Relaxed structures: TiBi

In TiBi, a fraction x of the Bi atoms was replaced by Sb. Every composition used one cell of 8 atoms with 4 of these sites, and the atoms and the lattice relaxed.

TiBi (P213), relaxed in r2SCAN:
{"group": "P2_13", "cell": {"a": 5.566}, "sites": [["Bi", "4a", 0.0922, 0.5922, 0.9078], ["Ti", "4a", 0.1095, 0.1095, 0.1095]]}

TiBi (P213), relaxed in HSE12s:
{"group": "P2_13", "cell": {"a": 5.523}, "sites": [["Bi", "4a", 0.0914, 0.5914, 0.9086], ["Ti", "4a", 0.1106, 0.1106, 0.1106]]}

Ti4Bi3Sb (R3), relaxed in PBEsol:
{"group": "R3", "cell": {"a": 7.778, "c": 9.379}, "sites": [["Bi", "9b", 0.042, 0.2706, 0.8645], ["Sb", "3a", 0, 0, 0.4091], ["Ti", "3a", 0, 0, 0.1141], ["Ti", "9b", 0.0942, 0.6921, 0.2944]]}

Ti4Bi3Sb (R3), relaxed in HSE06:
{"group": "R3", "cell": {"a": 7.81, "c": 9.384}, "sites": [["Bi", "9b", 0.0433, 0.2709, 0.8642], ["Sb", "3a", 0, 0, 0.4107], ["Ti", "3a", 0, 0, 0.1164], ["Ti", "9b", 0.0933, 0.6914, 0.2934]]}

Ti4Bi3Sb (R3), relaxed in HSE12s:
{"group": "R3", "cell": {"a": 7.807, "c": 9.365}, "sites": [["Bi", "9b", 0.0435, 0.2709, 0.8642], ["Sb", "3a", 0, 0, 0.4112], ["Ti", "3a", 0, 0, 0.1174], ["Ti", "9b", 0.093, 0.6913, 0.293]]}

Ti2BiSb (P21), relaxed in PBEsol:
{"group": "P2_1", "cell": {"a": 5.428, "b": 5.429, "c": 5.431, "beta": 91.2}, "sites": [["Bi", "2a", 0.1556, 0.4058, 0.594], ["Sb", "2a", 0.341, 0.0917, 0.0917], ["Ti", "2a", 0.1492, 0.6099, 0.1055], ["Ti", "2a", 0.3665, 0.8926, 0.6129]]}

Ti2BiSb (P21), relaxed in HSE06:
{"group": "P2_1", "cell": {"a": 5.442, "b": 5.437, "c": 5.459, "beta": 91.54}, "sites": [["Bi", "2a", 0.3441, 0.4064, 0.407], ["Sb", "2a", 0.1607, 0.0903, 0.9095], ["Ti", "2a", 0.1295, 0.8928, 0.3851], ["Ti", "2a", 0.3505, 0.6105, 0.8938]]}

Ti2BiSb (P21), relaxed in HSE12s:
{"group": "P2_1", "cell": {"a": 5.436, "b": 5.431, "c": 5.455, "beta": 91.7}, "sites": [["Bi", "2a", 0.3443, 0.4065, 0.4071], ["Sb", "2a", 0.1612, 0.0898, 0.9099], ["Ti", "2a", 0.128, 0.8929, 0.3844], ["Ti", "2a", 0.3499, 0.6108, 0.8936]]}

Ti4BiSb3 (R3), relaxed in PBEsol:
{"group": "R3", "cell": {"a": 7.579, "c": 9.42}, "sites": [["Bi", "3a", 0, 0, 0.4052], ["Sb", "9b", 0.0437, 0.2719, 0.8641], ["Ti", "3a", 0, 0, 0.104], ["Ti", "9b", 0.0944, 0.6848, 0.2995]]}

Ti4BiSb3 (R3), relaxed in HSE06:
{"group": "R3", "cell": {"a": 7.592, "c": 9.473}, "sites": [["Bi", "3a", 0, 0, 0.4057], ["Sb", "9b", 0.0451, 0.2729, 0.8637], ["Ti", "3a", 0, 0, 0.1043], ["Ti", "9b", 0.094, 0.6827, 0.2997]]}

Ti4BiSb3 (R3), relaxed in HSE12s:
{"group": "R3", "cell": {"a": 7.579, "c": 9.476}, "sites": [["Bi", "3a", 0, 0, 0.4056], ["Sb", "9b", 0.0455, 0.2733, 0.8636], ["Ti", "3a", 0, 0, 0.1042], ["Ti", "9b", 0.094, 0.6819, 0.2998]]}

TiSb (P213), relaxed in r2SCAN:
{"group": "P2_13", "cell": {"a": 5.393}, "sites": [["Sb", "4a", 0.0922, 0.5922, 0.9078], ["Ti", "4a", 0.1091, 0.1091, 0.1091]]}

TiSb (P213), relaxed in HSE12s:
{"group": "P2_13", "cell": {"a": 5.351}, "sites": [["Sb", "4a", 0.0919, 0.5919, 0.9081], ["Ti", "4a", 0.1099, 0.1099, 0.1099]]}
